Relaxed structures: AlB2P2As

Biaxial strain was applied to AlB2P2As in the (100) plane. Positive strain is tensile. Indices refer to the conventional cell of the ordered crystal (I-4m2). The atoms and the rest of the lattice relaxed, so that the only stress is the imposed one.

AlB2P2As (I-4m2), relaxed in r2SCAN (VASP):
{"group": "I-4m2", "cell": {"a": 3.451, "c": 15.21}, "sites": [["Al", "2a", 0, 0, 0], ["As", "2d", 0, 0.5, 0.75], ["B", "4e", 0, 0, 0.3288], ["P", "4f", 0, 0.5, 0.1004]]}

AlB2P2As (I-4m2), -1.5% biaxial strain in the (100) plane, relaxed in r2SCAN (VASP):
{"group": "Imm2", "cell": {"a": 3.399, "b": 3.473, "c": 14.983}, "sites": [["Al", "2a", 0, 0, 0.9995], ["As", "2b", 0, 0.5, 0.2502], ["B", "2a", 0, 0, 0.3286], ["B", "2a", 0, 0, 0.6709], ["P", "2b", 0, 0.5, 0.601], ["P", "2b", 0, 0.5, 0.8998]]}

AlB2P2As (I-4m2), -1.5% biaxial strain in the (100) plane, relaxed in PBEsol (Quantum ESPRESSO):
{"group": "Imm2", "cell": {"a": 3.387, "b": 3.462, "c": 14.975}, "sites": [["Al", "2a", 0, 0, 0.9995], ["As", "2b", 0, 0.5, 0.2502], ["B", "2a", 0, 0, 0.3286], ["B", "2a", 0, 0, 0.6708], ["P", "2b", 0, 0.5, 0.6018], ["P", "2b", 0, 0.5, 0.8992]]}

AlB2P2As (I-4m2), -1.5% biaxial strain in the (100) plane, relaxed in r2SCAN+D4 (VASP):
{"group": "Imm2", "cell": {"a": 3.387, "b": 3.46, "c": 14.939}, "sites": [["Al", "2a", 0, 0, 0.9995], ["As", "2b", 0, 0.5, 0.2502], ["B", "2a", 0, 0, 0.3286], ["B", "2a", 0, 0, 0.6709], ["P", "2b", 0, 0.5, 0.6011], ["P", "2b", 0, 0.5, 0.8997]]}

AlB2P2As (I-4m2), +1.5% biaxial strain in the (100) plane, relaxed in r2SCAN (VASP):
{"group": "Imm2", "cell": {"a": 3.433, "b": 3.503, "c": 15.439}, "sites": [["Al", "2a", 0, 0, 0.9996], ["As", "2b", 0, 0.5, 0.2501], ["B", "2a", 0, 0, 0.3287], ["B", "2a", 0, 0, 0.671], ["P", "2b", 0, 0.5, 0.6006], ["P", "2b", 0, 0.5, 0.8999]]}

AlB2P2As (I-4m2), +1.5% biaxial strain in the (100) plane, relaxed in PBEsol (Quantum ESPRESSO):
{"group": "Imm2", "cell": {"a": 3.419, "b": 3.49, "c": 15.431}, "sites": [["Al", "2a", 0, 0, 0.9996], ["As", "2b", 0, 0.5, 0.2502], ["B", "2a", 0, 0, 0.3286], ["B", "2a", 0, 0, 0.671], ["P", "2b", 0, 0.5, 0.6015], ["P", "2b", 0, 0.5, 0.8992]]}

AlB2P2As (I-4m2), +1.5% biaxial strain in the (100) plane, relaxed in r2SCAN+D4 (VASP):
{"group": "Imm2", "cell": {"a": 3.421, "b": 3.491, "c": 15.394}, "sites": [["Al", "2b", 0, 0.5, 0.9996], ["As", "2a", 0, 0, 0.2501], ["B", "2b", 0, 0.5, 0.3287], ["B", "2b", 0, 0.5, 0.671], ["P", "2a", 0, 0, 0.6007], ["P", "2a", 0, 0, 0.8999]]}

AlB2P2As (I-4m2), +3% biaxial strain in the (100) plane, relaxed in r2SCAN (VASP):
{"group": "Imm2", "cell": {"a": 3.419, "b": 3.555, "c": 15.667}, "sites": [["Al", "2b", 0, 0.5, 0.9993], ["As", "2a", 0, 0, 0.2502], ["B", "2b", 0, 0.5, 0.3286], ["B", "2b", 0, 0.5, 0.671], ["P", "2a", 0, 0, 0.6007], ["P", "2a", 0, 0, 0.9002]]}

AlB2P2As (I-4m2), +3% biaxial strain in the (100) plane, relaxed in PBEsol (Quantum ESPRESSO):
{"group": "Imm2", "cell": {"a": 3.403, "b": 3.542, "c": 15.659}, "sites": [["Al", "2a", 0, 0, 0.9992], ["As", "2b", 0, 0.5, 0.2502], ["B", "2a", 0, 0, 0.3285], ["B", "2a", 0, 0, 0.6709], ["P", "2b", 0, 0.5, 0.6017], ["P", "2b", 0, 0.5, 0.8995]]}

AlB2P2As (I-4m2), +3% biaxial strain in the (100) plane, relaxed in r2SCAN+D4 (VASP):
{"group": "Imm2", "cell": {"a": 3.407, "b": 3.542, "c": 15.622}, "sites": [["Al", "2a", 0, 0, 0.9993], ["As", "2b", 0, 0.5, 0.2502], ["B", "2a", 0, 0, 0.3286], ["B", "2a", 0, 0, 0.671], ["P", "2b", 0, 0.5, 0.6008], ["P", "2b", 0, 0.5, 0.9002]]}

AlB2P2As (I-4m2), +3% biaxial strain in the (100) plane, other dimensions held, relaxed in r2SCAN (VASP):
{"group": "Imm2", "cell": {"a": 3.451, "b": 3.555, "c": 15.667}, "sites": [["Al", "2b", 0, 0.5, 0.9994], ["As", "2a", 0, 0, 0.2501], ["B", "2b", 0, 0.5, 0.3287], ["B", "2b", 0, 0.5, 0.6711], ["P", "2a", 0, 0, 0.6005], ["P", "2a", 0, 0, 0.9002]]}

AlB2P2As (I-4m2), +3% biaxial strain in the (100) plane, other dimensions held, relaxed in PBEsol (Quantum ESPRESSO):
{"group": "Imm2", "cell": {"a": 3.439, "b": 3.542, "c": 15.659}, "sites": [["Al", "2b", 0, 0.5, 0.9994], ["As", "2a", 0, 0, 0.2502], ["B", "2b", 0, 0.5, 0.3286], ["B", "2b", 0, 0.5, 0.671], ["P", "2a", 0, 0, 0.6014], ["P", "2a", 0, 0, 0.8995]]}

AlB2P2As (I-4m2), +3% biaxial strain in the (100) plane, other dimensions held, relaxed in r2SCAN+D4 (VASP):
{"group": "Imm2", "cell": {"a": 3.439, "b": 3.542, "c": 15.622}, "sites": [["Al", "2b", 0, 0.5, 0.9994], ["As", "2a", 0, 0, 0.2501], ["B", "2b", 0, 0.5, 0.3287], ["B", "2b", 0, 0.5, 0.671], ["P", "2a", 0, 0, 0.6006], ["P", "2a", 0, 0, 0.9001]]}
